Relaxed structures: Al2NP

In Al2NP, every Al atom was replaced by Ga or In. Each began in the structure of Al2NP, and the atoms and the lattice relaxed within its symmetry.

Ga2NP (R3m), relaxed in PBE (GPAW):
{"group": "R3m", "cell": {"a": 3.582, "c": 17.836}, "sites": [["Ga", "3a", 0, 0, 0.0126], ["Ga", "3a", 0, 0, 0.4893], ["N", "3a", 0, 0, 0.1249], ["P", "3a", 0, 0, 0.6233]]}

Ga2NP (R3m), held on the lattice of Al2NP, relaxed in PBEsol (VASP):
{"group": "R3m", "cell": {"a": 3.447, "c": 17.438}, "sites": [["Ga", "3a", 0, 0, 0.5107], ["Ga", "3a", 0, 0, 0.9866], ["N", "3a", 0, 0, 0.8753], ["P", "3a", 0, 0, 0.3775]]}
